Relaxed structures: RbLiHgF6

Films of RbLiHgF6 with (11-20) faces were cut to different thicknesses. Each has the bulk's composition, and bare surfaces. The in-plane lattice was held at the bulk's, and all atoms relaxed.

RbLiHgF6 (P312), relaxed in PBEsol:
{"group": "P312", "cell": {"a": 5.425, "c": 6.114}, "sites": [["F", "6l", 0.007, 0.3808, 0.6892], ["Hg", "1f", "2/3", "1/3", 0.5], ["Li", "1d", "1/3", "2/3", 0.5], ["Rb", "1a", 0, 0, 0]]}

The (11-20) surface of RbLiHgF6 (P312), 5.4 Å film, relaxed in PBEsol:
18
Lattice="6.114 0 0 0 9.3959 0 0 0 17.8159" pbc="T T F"
F 4.697 6.85 6.451
F 4.319 0.295 6.99
F 4.606 2.384 7.046
Hg 3.374 7.985 7.347
Rb 6.017 4.554 7.705
Li 3.122 1.722 7.83
F 2.271 6.379 7.797
F 2.015 9.27 8.007
F 1.837 2.842 8.391
F 4.277 7.54 9.425
F 4.099 4.572 9.809
F 3.843 1.681 10.019
Li 2.992 6.42 9.986
Rb 0.097 9.252 10.111
Hg 2.74 3.287 10.469
F 1.795 4.993 10.825
F 1.508 7.082 10.769
F 1.417 2.152 11.365

The (11-20) surface of RbLiHgF6 (P312), 8.1 Å film, relaxed in PBEsol:
27
Lattice="6.114 0 0 0 9.3959 0 0 0 20.5283" pbc="T T F"
F 4.368 6.705 6.423
F 4.725 2.286 6.619
F 4.254 0.158 6.849
Rb 6.039 4.45 7.447
Hg 3.21 7.959 7.369
Li 3.333 1.778 7.631
F 1.98 6.487 7.876
F 2.02 9.339 8.11
F 2.087 2.998 8.209
F 4.262 1.888 9.448
F 4.274 7.452 9.379
F 4.208 4.808 9.636
Hg 3.057 3.284 10.264
Li 3.057 6.433 10.264
Rb 0 9.209 10.264
F 1.906 4.808 10.892
F 1.852 1.888 11.08
F 1.84 7.452 11.149
F 4.027 2.998 12.319
F 4.095 9.339 12.419
F 4.134 6.487 12.653
Li 2.781 1.778 12.898
Rb 0.075 4.45 13.082
Hg 2.904 7.959 13.159
F 1.86 0.158 13.679
F 1.389 2.286 13.91
F 1.746 6.705 14.105

The (11-20) surface of RbLiHgF6 (P312), 10.8 Å film, relaxed in PBEsol:
36
Lattice="6.114 0 0 0 9.3959 0 0 0 23.2406" pbc="T T F"
F 4.646 6.933 6.046
F 4.474 0.283 6.92
F 4.867 2.491 7.094
Hg 3.477 8 7.182
F 2.302 6.445 7.419
Rb 5.988 4.837 7.714
Li 3.44 1.728 7.784
F 2.239 9.227 8.097
F 2.179 3.097 8.335
F 4.865 7.229 8.902
F 3.797 1.604 9.84
F 4.491 4.565 10.071
Hg 2.78 3.163 10.34
Li 4.124 6.381 10.314
Rb 0.294 8.91 10.439
F 1.755 4.737 10.728
F 2.726 7.624 10.888
F 1.101 2.006 11.285
F 5.013 6.704 11.956
F 3.388 2.926 12.353
F 4.359 0.039 12.513
Rb 5.82 4.212 12.801
Li 1.99 1.684 12.926
Hg 3.334 7.861 12.9
F 1.623 9.263 13.17
F 2.317 6.302 13.4
F 1.249 2.531 14.338
F 3.935 7.795 14.905
F 3.875 4.529 15.144
Rb 0.126 0.14 15.526
Li 2.674 6.425 15.456
F 3.812 1.747 15.821
Hg 2.637 3.303 16.059
F 1.247 7.189 16.147
F 1.64 4.981 16.321
F 1.468 2.235 17.194
